Relaxed structures: Cs2TeCl4Br2

In Cs2TeCl4Br2, a fraction x of the Cs atoms was replaced by Rb. Every composition used one cell of 18 atoms with 4 of these sites, and the atoms and the lattice relaxed.

Cs2TeCl4Br2 (I4/mmm), relaxed in r2SCAN+SOC:
{"group": "I4/mmm", "cell": {"a": 7.66, "c": 10.595}, "sites": [["Br", "4e", 0, 0, 0.2568], ["Cl", "8h", 0.2364, 0.2364, 0], ["Cs", "4d", 0, 0.5, 0.25], ["Te", "2a", 0, 0, 0]]}

Cs3RbTe2Cl8Br4 (P-4m2), relaxed in PBEsol:
{"group": "P-4m2", "cell": {"a": 7.504, "c": 10.427}, "sites": [["Br", "2g", 0, 0.5, 0.5103], ["Br", "2g", 0, 0.5, 0.9921], ["Cl", "8l", 0.2388, 0.2589, 0.2527], ["Cs", "1a", 0, 0, 0], ["Cs", "1b", 0.5, 0.5, 0], ["Cs", "1c", 0.5, 0.5, 0.5], ["Rb", "1d", 0, 0, 0.5], ["Te", "2g", 0, 0.5, 0.2519]]}

Cs3RbTe2Cl8Br4 (P-4m2), relaxed in r2SCAN:
{"group": "P-4m2", "cell": {"a": 7.605, "c": 10.575}, "sites": [["Br", "2g", 0, 0.5, 0.5083], ["Br", "2g", 0, 0.5, 0.9944], ["Cl", "8l", 0.2365, 0.2609, 0.2533], ["Cs", "1a", 0, 0, 0], ["Cs", "1b", 0.5, 0.5, 0], ["Cs", "1c", 0.5, 0.5, 0.5], ["Rb", "1d", 0, 0, 0.5], ["Te", "2g", 0, 0.5, 0.2524]]}

Cs3RbTe2Cl8Br4 (P-4m2), relaxed in r2SCAN+SOC:
{"group": "P-4m2", "cell": {"a": 7.607, "c": 10.571}, "sites": [["Br", "2g", 0, 0.5, 0.5086], ["Br", "2g", 0, 0.5, 0.9941], ["Cl", "8l", 0.2366, 0.2608, 0.2533], ["Cs", "1a", 0, 0, 0], ["Cs", "1b", 0.5, 0.5, 0], ["Cs", "1c", 0.5, 0.5, 0.5], ["Rb", "1d", 0, 0, 0.5], ["Te", "2g", 0, 0.5, 0.2524]]}

CsRbTeCl4Br2 (I-4m2), relaxed in HSE06:
{"group": "I-4m2", "cell": {"a": 7.663, "c": 10.736}, "sites": [["Br", "4e", 0, 0, 0.2519], ["Cl", "8g", 0.2346, 0.2346, 0], ["Cs", "2d", 0, 0.5, 0.75], ["Rb", "2c", 0, 0.5, 0.25], ["Te", "2a", 0, 0, 0]]}

CsRbTeCl4Br2 (I-4m2), relaxed in PBEsol:
{"group": "I-4m2", "cell": {"a": 7.456, "c": 10.427}, "sites": [["Br", "4e", 0, 0, 0.2591], ["Cl", "8g", 0.2414, 0.2414, 0], ["Cs", "2d", 0, 0.5, 0.75], ["Rb", "2c", 0, 0.5, 0.25], ["Te", "2a", 0, 0, 0]]}

CsRbTeCl4Br2 (I-4m2), relaxed in r2SCAN:
{"group": "I-4m2", "cell": {"a": 7.546, "c": 10.572}, "sites": [["Br", "4e", 0, 0, 0.2569], ["Cl", "8g", 0.2395, 0.2395, 0], ["Cs", "2d", 0, 0.5, 0.75], ["Rb", "2c", 0, 0.5, 0.25], ["Te", "2a", 0, 0, 0]]}

CsRbTeCl4Br2 (I-4m2), relaxed in r2SCAN+SOC:
{"group": "I-4m2", "cell": {"a": 7.549, "c": 10.568}, "sites": [["Br", "4e", 0, 0, 0.2572], ["Cl", "8g", 0.2396, 0.2396, 0], ["Cs", "2d", 0, 0.5, 0.75], ["Rb", "2c", 0, 0.5, 0.25], ["Te", "2a", 0, 0, 0]]}

CsRb3Te2Cl8Br4 (P-4m2), relaxed in PBEsol:
{"group": "P-4m2", "cell": {"a": 7.405, "c": 10.412}, "sites": [["Br", "2g", 0, 0.5, 0.5082], ["Br", "2g", 0, 0.5, 0.9896], ["Cl", "8l", 0.2418, 0.2561, 0.2471], ["Cs", "1c", 0.5, 0.5, 0.5], ["Rb", "1a", 0, 0, 0], ["Rb", "1b", 0.5, 0.5, 0], ["Rb", "1d", 0, 0, 0.5], ["Te", "2g", 0, 0.5, 0.2481]]}

CsRb3Te2Cl8Br4 (P-4m2), relaxed in r2SCAN:
{"group": "P-4m2", "cell": {"a": 7.485, "c": 10.555}, "sites": [["Br", "2g", 0, 0.5, 0.506], ["Br", "2g", 0, 0.5, 0.9917], ["Cl", "8l", 0.24, 0.2575, 0.2465], ["Cs", "1c", 0.5, 0.5, 0.5], ["Rb", "1a", 0, 0, 0], ["Rb", "1b", 0.5, 0.5, 0], ["Rb", "1d", 0, 0, 0.5], ["Te", "2g", 0, 0.5, 0.2476]]}

CsRb3Te2Cl8Br4 (P-4m2), relaxed in r2SCAN+SOC:
{"group": "P-4m2", "cell": {"a": 7.488, "c": 10.552}, "sites": [["Br", "2g", 0, 0.5, 0.5062], ["Br", "2g", 0, 0.5, 0.9915], ["Cl", "8l", 0.2401, 0.2574, 0.2464], ["Cs", "1c", 0.5, 0.5, 0.5], ["Rb", "1a", 0, 0, 0], ["Rb", "1b", 0.5, 0.5, 0], ["Rb", "1d", 0, 0, 0.5], ["Te", "2g", 0, 0.5, 0.2476]]}

Rb2TeCl4Br2 (I4/mmm), relaxed in r2SCAN+SOC:
{"group": "I4/mmm", "cell": {"a": 7.42, "c": 10.557}, "sites": [["Br", "4e", 0, 0, 0.2571], ["Cl", "8h", 0.2433, 0.2433, 0], ["Rb", "4d", 0, 0.5, 0.25], ["Te", "2a", 0, 0, 0]]}
